Relaxed structures: TiTa7Al2C6

Biaxial strain was applied to TiTa7Al2C6 in the (0001) plane. Positive strain is tensile. The atoms and the rest of the lattice relaxed, so that the only stress is the imposed one.

TiTa7Al2C6 (P3m1), -0.5% biaxial strain in the (0001) plane, relaxed in r2SCAN (VASP):
{"group": "P3m1", "cell": {"a": 3.105, "c": 24.22}, "sites": [["Al", "1b", "1/3", "2/3", 0.2478], ["Al", "1c", "2/3", "1/3", 0.7503], ["C", "1a", 0, 0, 0.0009], ["C", "1a", 0, 0, 0.4993], ["C", "1b", "1/3", "2/3", 0.6077], ["C", "1b", "1/3", "2/3", 0.8932], ["C", "1c", "2/3", "1/3", 0.1103], ["C", "1c", "2/3", "1/3", 0.3908], ["Ta", "1a", 0, 0, 0.3411], ["Ta", "1a", 0, 0, 0.6575], ["Ta", "1a", 0, 0, 0.8426], ["Ta", "1b", "1/3", "2/3", 0.0567], ["Ta", "1b", "1/3", "2/3", 0.4437], ["Ta", "1c", "2/3", "1/3", 0.5547], ["Ta", "1c", "2/3", "1/3", 0.9467], ["Ti", "1a", 0, 0, 0.1566]]}

TiTa7Al2C6 (P3m1), -0.5% biaxial strain in the (0001) plane, relaxed in PBEsol (GPAW):
{"group": "P3m1", "cell": {"a": 3.09, "c": 24.126}, "sites": [["Al", "1b", "1/3", "2/3", 0.2475], ["Al", "1c", "2/3", "1/3", 0.7504], ["C", "1a", 0, 0, 0.0011], ["C", "1a", 0, 0, 0.4993], ["C", "1b", "1/3", "2/3", 0.6076], ["C", "1b", "1/3", "2/3", 0.8933], ["C", "1c", "2/3", "1/3", 0.1105], ["C", "1c", "2/3", "1/3", 0.3907], ["Ta", "1a", 0, 0, 0.3412], ["Ta", "1a", 0, 0, 0.6573], ["Ta", "1a", 0, 0, 0.8429], ["Ta", "1b", "1/3", "2/3", 0.0567], ["Ta", "1b", "1/3", "2/3", 0.4438], ["Ta", "1c", "2/3", "1/3", 0.5545], ["Ta", "1c", "2/3", "1/3", 0.9469], ["Ti", "1a", 0, 0, 0.1564]]}

TiTa7Al2C6 (P3m1), -1% biaxial strain in the (0001) plane, relaxed in r2SCAN (VASP):
{"group": "P3m1", "cell": {"a": 3.089, "c": 24.308}, "sites": [["Al", "1b", "1/3", "2/3", 0.2477], ["Al", "1c", "2/3", "1/3", 0.7504], ["C", "1a", 0, 0, 0.0009], ["C", "1a", 0, 0, 0.4993], ["C", "1b", "1/3", "2/3", 0.6076], ["C", "1b", "1/3", "2/3", 0.8933], ["C", "1c", "2/3", "1/3", 0.1104], ["C", "1c", "2/3", "1/3", 0.3908], ["Ta", "1a", 0, 0, 0.341], ["Ta", "1a", 0, 0, 0.6574], ["Ta", "1a", 0, 0, 0.8427], ["Ta", "1b", "1/3", "2/3", 0.0567], ["Ta", "1b", "1/3", "2/3", 0.4437], ["Ta", "1c", "2/3", "1/3", 0.5546], ["Ta", "1c", "2/3", "1/3", 0.9468], ["Ti", "1a", 0, 0, 0.1566]]}

TiTa7Al2C6 (P3m1), -1% biaxial strain in the (0001) plane, relaxed in PBEsol (GPAW):
{"group": "P3m1", "cell": {"a": 3.074, "c": 24.214}, "sites": [["Al", "1b", "1/3", "2/3", 0.2474], ["Al", "1c", "2/3", "1/3", 0.7504], ["C", "1a", 0, 0, 0.0011], ["C", "1a", 0, 0, 0.4992], ["C", "1b", "1/3", "2/3", 0.6076], ["C", "1b", "1/3", "2/3", 0.8934], ["C", "1c", "2/3", "1/3", 0.1106], ["C", "1c", "2/3", "1/3", 0.3907], ["Ta", "1a", 0, 0, 0.3411], ["Ta", "1a", 0, 0, 0.6573], ["Ta", "1a", 0, 0, 0.8429], ["Ta", "1b", "1/3", "2/3", 0.0567], ["Ta", "1b", "1/3", "2/3", 0.4438], ["Ta", "1c", "2/3", "1/3", 0.5544], ["Ta", "1c", "2/3", "1/3", 0.9469], ["Ti", "1a", 0, 0, 0.1564]]}

TiTa7Al2C6 (P3m1), -1.5% biaxial strain in the (0001) plane, relaxed in r2SCAN (VASP):
{"group": "P3m1", "cell": {"a": 3.074, "c": 24.396}, "sites": [["Al", "1b", "1/3", "2/3", 0.2477], ["Al", "1c", "2/3", "1/3", 0.7504], ["C", "1a", 0, 0, 0.001], ["C", "1a", 0, 0, 0.4992], ["C", "1b", "1/3", "2/3", 0.6075], ["C", "1b", "1/3", "2/3", 0.8934], ["C", "1c", "2/3", "1/3", 0.1105], ["C", "1c", "2/3", "1/3", 0.3908], ["Ta", "1a", 0, 0, 0.3409], ["Ta", "1a", 0, 0, 0.6574], ["Ta", "1a", 0, 0, 0.8427], ["Ta", "1b", "1/3", "2/3", 0.0568], ["Ta", "1b", "1/3", "2/3", 0.4437], ["Ta", "1c", "2/3", "1/3", 0.5545], ["Ta", "1c", "2/3", "1/3", 0.9468], ["Ti", "1a", 0, 0, 0.1567]]}

TiTa7Al2C6 (P3m1), -1.5% biaxial strain in the (0001) plane, relaxed in PBEsol (GPAW):
{"group": "P3m1", "cell": {"a": 3.059, "c": 24.304}, "sites": [["Al", "1b", "1/3", "2/3", 0.2474], ["Al", "1c", "2/3", "1/3", 0.7504], ["C", "1a", 0, 0, 0.0012], ["C", "1a", 0, 0, 0.4991], ["C", "1b", "1/3", "2/3", 0.6075], ["C", "1b", "1/3", "2/3", 0.8935], ["C", "1c", "2/3", "1/3", 0.1106], ["C", "1c", "2/3", "1/3", 0.3907], ["Ta", "1a", 0, 0, 0.341], ["Ta", "1a", 0, 0, 0.6572], ["Ta", "1a", 0, 0, 0.843], ["Ta", "1b", "1/3", "2/3", 0.0568], ["Ta", "1b", "1/3", "2/3", 0.4438], ["Ta", "1c", "2/3", "1/3", 0.5543], ["Ta", "1c", "2/3", "1/3", 0.947], ["Ti", "1a", 0, 0, 0.1564]]}

TiTa7Al2C6 (P3m1), -1.5% biaxial strain in the (0001) plane, other dimensions held, relaxed in r2SCAN (VASP):
{"group": "P3m1", "cell": {"a": 3.074, "c": 24.134}, "sites": [["Al", "1b", "1/3", "2/3", 0.2475], ["Al", "1c", "2/3", "1/3", 0.7504], ["C", "1a", 0, 0, 0.0011], ["C", "1a", 0, 0, 0.4992], ["C", "1b", "1/3", "2/3", 0.6079], ["C", "1b", "1/3", "2/3", 0.8931], ["C", "1c", "2/3", "1/3", 0.111], ["C", "1c", "2/3", "1/3", 0.3903], ["Ta", "1a", 0, 0, 0.3402], ["Ta", "1a", 0, 0, 0.658], ["Ta", "1a", 0, 0, 0.8421], ["Ta", "1b", "1/3", "2/3", 0.057], ["Ta", "1b", "1/3", "2/3", 0.4435], ["Ta", "1c", "2/3", "1/3", 0.5547], ["Ta", "1c", "2/3", "1/3", 0.9467], ["Ti", "1a", 0, 0, 0.1573]]}

TiTa7Al2C6 (P3m1), -1.5% biaxial strain in the (0001) plane, other dimensions held, relaxed in PBEsol (GPAW):
{"group": "P3m1", "cell": {"a": 3.059, "c": 24.038}, "sites": [["Al", "1b", "1/3", "2/3", 0.2472], ["Al", "1c", "2/3", "1/3", 0.7504], ["C", "1a", 0, 0, 0.0013], ["C", "1a", 0, 0, 0.4991], ["C", "1b", "1/3", "2/3", 0.6078], ["C", "1b", "1/3", "2/3", 0.8932], ["C", "1c", "2/3", "1/3", 0.1112], ["C", "1c", "2/3", "1/3", 0.3902], ["Ta", "1a", 0, 0, 0.3403], ["Ta", "1a", 0, 0, 0.6578], ["Ta", "1a", 0, 0, 0.8424], ["Ta", "1b", "1/3", "2/3", 0.057], ["Ta", "1b", "1/3", "2/3", 0.4435], ["Ta", "1c", "2/3", "1/3", 0.5545], ["Ta", "1c", "2/3", "1/3", 0.9469], ["Ti", "1a", 0, 0, 0.1571]]}
